Crystal record: TaWCu6 (P4/mmm)

TaWCu6 was derived from TaWRu6 (P4/mmm; itself made from TaRu3 by substitution) by replacing Ru by Cu.

r2SCAN: meta-GGA DFT (VASP), gave the structure
PET-OMat-S: machine-learned potential, relaxed for itself

Computing times, on virtual CPUs of a shared AMD EPYC server
Method | k-points | One run
r2SCAN (VASP) | 9×9×5 | 3.1 min on 4 CPUs
TPSS (VASP) | 9×9×5 | 7.1 min on 2 CPUs
PET-OMat-S | n/a | under 1 s on 1 CPU
One run is the wall time to compute the 8-atom cell from scratch, at fixed geometry with those k-points, plus any analysis of its bands, orbitals and charges, which differs between methods.

The cell's proportions changed by 72% as it relaxed. A machine-learned potential finds that this structure, once disturbed, distorts and gains at least 60 meV per atom. The density of states is a broadened average over interpolated bands, and can be 20% or more from the value at the Fermi level itself.

data_TaWCu6
_symmetry_space_group_name_H-M 'P4/mmm'
_symmetry_Int_Tables_number 123
_cell_length_a 4.516
_cell_length_b 4.516
_cell_length_c 5.222
_cell_angle_alpha 90
_cell_angle_beta 90
_cell_angle_gamma 90
loop_
_atom_site_label
_atom_site_fract_x
_atom_site_fract_y
_atom_site_fract_z
Cu1 0 0 0
Cu2 0 0.5 0.2551
Cu3 0 0 0.5
Ta1 0.5 0.5 0
W1 0.5 0.5 0.5

Method | Formation energy (eV/atom) | Volume per atom (Å³) | Density of states at E_F (states/eV per atom)
r2SCAN | 0.349 | 13.31 | 0.52
PET-OMat-S | 0.318 | 13.57 | n/a

It has no band gap in r2SCAN, and the states at the Fermi level are mainly Cu d, W d and Ta d.

At 0 K, PET-OMat-S finds it unstable, with imaginary vibration at the zone centre (down to 63i cm⁻¹). In r2SCAN it is unstable against its elements.